Computed properties of Co6CdHg2Si3 (Cmmm)

Co6CdHg2Si3 was built from Co2ZnSi (P4/mmm) by replacing 33.3% of the Zn by Cd in an ordered pattern, then replacing Zn by Hg.

Structure relaxed by PBEsol in a DFT program. Also run on that structure: the hybrid HSE06. Relaxed separately: the machine-learned potential PET-OMat-S and r2SCAN.

Computing times, on virtual CPUs of a shared AMD EPYC server
Method | k-points | One run
PBEsol | 8×5×8 | 81 s on 1 CPU
r2SCAN | 8×5×8 | 60 s on 1 CPU
HSE06 | 8×5×8 | 99 s on 12 CPUs
HISS | 8×5×8 | 91 s on 12 CPUs
PET-OMat-S | n/a | under 1 s on 1 CPU
PBEsol+DMFT (w2dynamics) | 10×10×6 | not given
One run is the wall time to compute the 12-atom cell from scratch, at fixed geometry with those k-points, plus any analysis of its bands, orbitals and charges, which differs between methods. DMFT's k-points and times are for primitive cells, which can have fewer atoms, and one run covers its bands and all the iterations of its loop.

The properties listed below are for a state with no moment on Co. HSE06 tends to make a metal's bands too wide and its moments too large, so a GGA is often nearer to measurement. The density of states is a broadened average over interpolated bands, and can be 20% or more from the value at the Fermi level itself. A review of the runs doubts the density of states and formation energy from r2SCAN, HSE06 and HISS, as a missing or small moment may come from starting with too little spin, or none.

Orthorhombic, Cmmm (No. 65), with a = 3.883 Å, b = 11.652 Å, c = 6.570 Å
Si 2c (0, 1/2, 1/2), 4j (0, 0.1663, 1/2)
Co 4k (0, 0, 0.303), 8n (0, 0.3328, 0.303)
Cd 2b (0, 1/2, 0)
Hg 4i (0, 0.1648, 0)

Formation energy (eV/atom): PBEsol gives −0.241, PET-OMat-S gives −0.140, r2SCAN gives −0.022
Volume per atom (Å³): PBEsol gives 12.38, PET-OMat-S gives 12.99, r2SCAN gives 12.53
Bulk modulus (GPa): PET-OMat-S gives 154
Density of states within 0.4 eV of E_F (states/eV per atom): PBEsol gives 0.71, HSE06 gives 0.34, r2SCAN gives 0.60
Highest phonon at Γ (cm⁻¹): PBEsol gives 382, PET-OMat-S gives 365, r2SCAN gives 392

It has no band gap in PBEsol, and the states at the Fermi level are mainly Co d. It has none in HSE06 or HISS either. Dynamical mean-field theory (PBEsol+DMFT in w2dynamics; U = 7.3 eV and J = 0.88 eV on Co d) describes the paramagnet at 600 K. Such results depend on U and J. The paramagnet is a Fermi liquid. It has a mass enhancement of 1.5 and no large unscreened d moment.

At 0 K, PBEsol finds no imaginary vibration at the zone centre.